Relaxed structures: Ag2ZnSnS4

In Ag2ZnSnS4, one S atom in 16 was replaced by Se, Br or Te. All runs used one cell of 32 atoms, in which the atoms and the lattice relaxed.

Se substituting for S in Ag2ZnSnS4 (I-42m), 1 in 16, relaxed in r2SCAN:
32
Lattice="5.4903 5.4903 0 5.5146 -5.5146 0.0008 0.0113 -5.5015 -12.2192" pbc="T T T"
Zn 5.504 -5.504 -12.195
Sn 2.772 -2.772 -12.195
S 6.865 -6.865 -10.83
S 4.169 -4.169 -10.787
S 9.667 -4.177 -10.842
S 6.849 -1.359 -10.83
Ag 5.518 -8.269 -9.186
Ag 2.757 -5.533 -9.153
Ag 8.269 -5.518 -9.186
Ag 5.533 -2.757 -9.153
S 4.126 -6.929 -7.527
S 1.406 -4.097 -7.537
S 6.929 -4.126 -7.527
S 4.097 -1.406 -7.537
Zn 2.724 -2.724 -6.151
Sn 5.513 -5.513 -6.116
Zn 8.278 -2.788 -6.141
Sn 5.496 -0.006 -6.132
S 6.919 -1.429 -4.773
S 1.406 -1.406 -4.732
S 4.097 1.393 -4.724
Se 4.077 -4.077 -4.6
Ag 2.743 -0.012 -3.073
Ag 5.502 2.747 -3.073
Ag 5.637 -2.638 -2.966
Ag 8.128 -0.147 -2.966
S 6.881 -4.182 -1.388
S 9.672 -1.391 -1.388
S 4.147 -1.324 -1.387
S 6.814 1.343 -1.387
Zn 5.515 -5.515 -0.006
Sn 2.755 -2.755 -0.005

Se substituting for S in Ag2ZnSnS4 (I-42m), 1 in 16, relaxed in PBEsol:
32
Lattice="5.4808 5.4808 0 5.5071 -5.5071 0.0002 0.0129 -5.4937 -11.8983" pbc="T T T"
Zn 5.496 -5.496 -11.873
Sn 2.769 -2.769 -11.874
S 6.847 -6.847 -10.512
S 4.172 -4.172 -10.465
S 9.663 -4.183 -10.525
S 6.831 -1.351 -10.508
Ag 5.512 -8.26 -8.948
Ag 2.756 -5.523 -8.91
Ag 8.26 -5.512 -8.948
Ag 5.523 -2.756 -8.91
S 4.113 -6.931 -7.368
S 1.412 -4.085 -7.378
S 6.931 -4.113 -7.368
S 4.085 -1.412 -7.378
Sn 5.505 -5.505 -5.961
Zn 8.265 -2.784 -5.978
Zn 2.718 -2.718 -5.997
Sn 5.489 -0.009 -5.968
S 1.412 -1.412 -4.576
S 6.918 -1.438 -4.607
S 4.082 1.399 -4.563
Se 4.061 -4.061 -4.448
Ag 2.74 -0.013 -2.998
Ag 5.494 2.741 -2.998
Ag 5.618 -2.647 -2.876
Ag 8.128 -0.137 -2.876
S 6.867 -4.189 -1.388
S 9.67 -1.386 -1.388
S 4.147 -1.31 -1.386
S 6.791 1.334 -1.386
Sn 2.75 -2.75 -0.004
Zn 0.003 -0.003 -0.006

Se substituting for S in Ag2ZnSnS4 (I-42m), 1 in 16, relaxed in HSE06:
32
Lattice="5.5207 5.5207 0 5.5421 -5.5421 0.0003 0.0104 -5.5311 -12.2498" pbc="T T T"
Zn 5.535 -5.535 -12.227
Sn 2.785 -2.785 -12.227
S 6.914 -6.914 -10.864
S 9.706 -4.185 -10.88
S 6.899 -1.378 -10.864
S 4.178 -4.178 -10.829
Ag 5.542 -8.313 -9.208
Ag 2.773 -5.555 -9.177
Ag 8.313 -5.542 -9.208
Ag 5.555 -2.773 -9.177
S 4.155 -6.953 -7.536
S 6.953 -4.155 -7.536
S 1.397 -4.133 -7.545
S 4.133 -1.397 -7.545
Zn 2.733 -2.733 -6.174
Sn 5.547 -5.547 -6.14
Zn 8.314 -2.793 -6.148
Sn 5.528 -0.007 -6.141
S 1.402 -1.402 -4.752
S 6.94 -1.419 -4.775
S 4.131 1.39 -4.746
Se 4.108 -4.108 -4.642
Ag 2.763 -0.009 -3.08
Ag 5.53 2.758 -3.08
Ag 5.636 -2.683 -2.979
Ag 8.204 -0.115 -2.979
S 6.928 -4.19 -1.381
S 9.71 -1.407 -1.381
S 4.159 -1.346 -1.38
S 6.866 1.362 -1.38
Sn 2.768 -2.768 -0.004
Zn 0.003 -0.003 -0.005

Br substituting for S in Ag2ZnSnS4 (I-42m), 1 in 16, spin-polarized, relaxed in r2SCAN:
32
Lattice="5.4889 5.4889 0 5.5561 -5.5561 -0.0381 0.0739 -5.5628 -12.269" pbc="T T T"
Zn 5.571 -5.571 -12.196
Sn 2.841 -2.841 -12.244
S 9.784 -4.295 -10.959
S 6.979 -6.979 -10.905
S 6.915 -1.426 -10.934
S 4.224 -4.224 -10.809
Ag 5.672 -8.45 -9.27
Ag 8.45 -5.672 -9.27
Ag 2.831 -5.674 -9.212
Ag 5.674 -2.831 -9.212
S 4.223 -7.108 -7.688
S 7.108 -4.223 -7.688
S 1.522 -4.192 -7.549
S 4.192 -1.522 -7.549
Sn 5.475 -5.475 -6.263
Zn 8.424 -2.935 -6.284
Zn 2.582 -2.582 -6.221
Sn 5.573 -0.084 -6.152
S 7.04 -1.551 -4.868
S 1.342 -1.342 -4.754
S 4.174 1.315 -4.757
Br 3.828 -3.828 -4.399
Ag 2.752 -0.042 -3.108
Ag 5.531 2.737 -3.108
Ag 5.823 -2.451 -2.871
Ag 7.939 -0.334 -2.871
S 6.944 -4.225 -1.458
S 9.714 -1.455 -1.458
S 4.157 -1.301 -1.37
S 6.79 1.332 -1.37
Zn 5.558 -5.558 -0.096
Sn 2.782 -2.782 -0.018

Br substituting for S in Ag2ZnSnS4 (I-42m), 1 in 16, spin-polarized, relaxed in PBEsol:
32
Lattice="5.4847 5.4847 0 5.5683 -5.5683 -0.022 0.0657 -5.5503 -11.9032" pbc="T T T"
Sn 8.34 -2.855 -11.907
Sn 2.822 -2.822 -11.881
Zn 5.57 -5.57 -11.831
S 9.787 -4.303 -10.577
S 6.9 -1.415 -10.559
S 6.96 -6.96 -10.531
S 4.222 -4.222 -10.461
Ag 5.636 -8.404 -8.973
Ag 8.404 -5.636 -8.973
Ag 2.835 -5.639 -8.934
Ag 5.639 -2.835 -8.934
S 4.198 -7.072 -7.456
S 7.072 -4.198 -7.456
S 1.495 -4.171 -7.398
S 4.171 -1.495 -7.398
Zn 8.394 -2.909 -6.074
Zn 2.626 -2.626 -6.09
Sn 5.563 -5.563 -5.994
Sn 5.545 -0.06 -5.97
S 7.019 -1.535 -4.678
S 4.128 1.357 -4.583
S 1.445 -1.445 -4.544
Br 3.9 -3.9 -4.325
Ag 2.773 -0.028 -3.004
Ag 5.513 2.711 -3.004
Ag 5.823 -2.482 -2.753
Ag 7.967 -0.339 -2.753
S 6.945 -4.255 -1.439
S 9.739 -1.46 -1.439
S 4.17 -1.302 -1.363
S 6.787 1.314 -1.363
Zn 5.573 -5.573 -0.064

Br substituting for S in Ag2ZnSnS4 (I-42m), 1 in 16, spin-polarized, relaxed in HSE06:
32
Lattice="5.523 5.523 0 5.5943 -5.5943 -0.0361 0.0738 -5.5969 -12.2938" pbc="T T T"
Sn 2.86 -2.86 -12.267
Sn 8.398 -2.875 -12.309
Zn 5.617 -5.617 -12.226
S 9.835 -4.312 -10.997
S 6.975 -1.452 -10.959
S 7.041 -7.041 -10.933
S 4.245 -4.245 -10.851
Ag 5.675 -8.48 -9.288
Ag 8.48 -5.675 -9.288
Ag 2.849 -5.685 -9.228
Ag 5.685 -2.849 -9.228
S 4.235 -7.132 -7.685
S 7.132 -4.235 -7.685
S 1.496 -4.221 -7.562
S 4.221 -1.496 -7.562
Sn 5.558 -5.558 -6.272
Zn 8.456 -2.933 -6.277
Zn 2.621 -2.621 -6.244
Sn 5.596 -0.073 -6.161
S 7.049 -1.526 -4.859
S 1.378 -1.378 -4.762
S 4.199 1.324 -4.776
Br 3.902 -3.902 -4.466
Ag 2.783 -0.046 -3.111
Ag 5.569 2.74 -3.111
Ag 5.833 -2.511 -2.877
Ag 8.034 -0.31 -2.877
S 7.007 -4.245 -1.447
S 9.768 -1.484 -1.447
S 4.178 -1.333 -1.363
S 6.856 1.345 -1.363
Zn 5.602 -5.602 -0.09

Te substituting for S in Ag2ZnSnS4 (I-42m), 1 in 16, relaxed in r2SCAN:
32
Lattice="5.4988 5.4988 0 5.5584 -5.5584 0.0006 0.0291 -5.528 -12.2425" pbc="T T T"
Zn 5.537 -5.537 -12.179
Sn 2.816 -2.816 -12.181
S 6.929 -6.929 -10.86
S 9.725 -4.226 -10.9
S 6.886 -1.387 -10.869
S 4.206 -4.206 -10.759
Ag 5.565 -8.337 -9.235
Ag 2.774 -5.6 -9.154
Ag 8.337 -5.565 -9.235
Ag 5.6 -2.774 -9.154
S 4.184 -6.995 -7.571
S 6.995 -4.184 -7.571
S 1.41 -4.122 -7.588
S 4.122 -1.41 -7.588
Sn 5.567 -5.567 -6.157
Zn 8.348 -2.849 -6.184
Zn 2.704 -2.704 -6.223
Sn 5.518 -0.019 -6.165
S 6.964 -1.465 -4.853
S 1.413 -1.413 -4.775
S 4.121 1.378 -4.748
Te 4.071 -4.071 -4.453
Ag 2.744 -0.03 -3.096
Ag 5.529 2.755 -3.096
Ag 5.806 -2.535 -2.871
Ag 8.034 -0.307 -2.871
S 6.959 -4.225 -1.377
S 9.723 -1.461 -1.377
S 4.159 -1.306 -1.37
S 6.804 1.339 -1.37
Zn 5.56 -5.56 -0.023
Sn 2.772 -2.772 -0.012

Te substituting for S in Ag2ZnSnS4 (I-42m), 1 in 16, relaxed in PBEsol:
32
Lattice="5.4837 5.4837 0 5.5523 -5.5523 -0.0005 0.0349 -5.5186 -11.9285" pbc="T T T"
Zn 5.53 -5.53 -11.863
Sn 2.814 -2.814 -11.867
S 9.724 -4.241 -10.589
S 6.867 -1.384 -10.554
S 6.911 -6.911 -10.549
S 4.211 -4.211 -10.443
Ag 5.563 -8.327 -9.002
Ag 8.327 -5.563 -9.002
Ag 2.776 -5.586 -8.916
Ag 5.586 -2.776 -8.916
S 4.171 -6.998 -7.417
S 6.998 -4.171 -7.417
S 1.419 -4.109 -7.435
S 4.109 -1.419 -7.435
Zn 2.701 -2.701 -6.076
Sn 5.566 -5.566 -6.008
Zn 8.339 -2.855 -6.022
Sn 5.507 -0.023 -6.003
S 6.964 -1.48 -4.687
S 1.423 -1.423 -4.619
S 4.102 1.382 -4.583
Te 4.061 -4.061 -4.312
Ag 2.737 -0.032 -3.019
Ag 5.516 2.747 -3.019
Ag 5.783 -2.54 -2.781
Ag 8.024 -0.3 -2.781
S 6.943 -4.233 -1.384
S 9.717 -1.46 -1.384
S 4.158 -1.29 -1.373
S 6.774 1.325 -1.373
Sn 2.771 -2.77 -0.011
Zn 0.006 -0.006 -0.025

Te substituting for S in Ag2ZnSnS4 (I-42m), 1 in 16, relaxed in HSE06:
32
Lattice="5.5311 5.5311 0 5.5866 -5.5866 0.0007 0.027 -5.5581 -12.2775" pbc="T T T"
Zn 5.571 -5.571 -12.219
Sn 2.827 -2.827 -12.221
S 6.978 -6.978 -10.895
S 9.765 -4.233 -10.94
S 6.938 -1.407 -10.901
S 4.215 -4.215 -10.812
Ag 5.586 -8.38 -9.259
Ag 8.38 -5.586 -9.259
Ag 2.796 -5.614 -9.183
Ag 5.614 -2.796 -9.183
S 4.21 -7.019 -7.58
S 1.398 -4.159 -7.599
S 7.019 -4.21 -7.58
S 4.159 -1.398 -7.599
Zn 2.707 -2.707 -6.256
Sn 5.606 -5.606 -6.183
Zn 8.378 -2.847 -6.188
Sn 5.552 -0.021 -6.173
S 6.982 -1.451 -4.841
S 1.412 -1.412 -4.791
S 4.153 1.378 -4.775
Te 4.1 -4.1 -4.516
Ag 2.773 -0.023 -3.105
Ag 5.555 2.759 -3.105
Ag 5.785 -2.606 -2.885
Ag 8.137 -0.254 -2.885
S 7.008 -4.237 -1.369
S 9.768 -1.477 -1.369
S 4.172 -1.33 -1.363
S 6.862 1.359 -1.363
Sn 2.785 -2.785 -0.009
Zn 0.006 -0.006 -0.018
